Relaxed structures: Pd5AuSn2

In Pd5AuSn2, every Pd atom was replaced by Co, Ni or Ag. Each began in the structure of Pd5AuSn2, and the atoms and the lattice relaxed within its symmetry.

Co5AuSn2 (Amm2), held on the lattice of Pd5AuSn2, spin-polarized, relaxed in PBEsol (VASP):
{"group": "Amm2", "cell": {"a": 4.63, "b": 5.723, "c": 9.701}, "sites": [["Au", "2a", 0, 0, 0.1605], ["Co", "2b", 0.5, 0, 0.88], ["Co", "4d", 0, 0.2133, 0.9116], ["Co", "4e", 0.5, 0.2466, 0.0706], ["Sn", "2a", 0, 0, 0.6558], ["Sn", "2b", 0.5, 0, 0.3393]]}
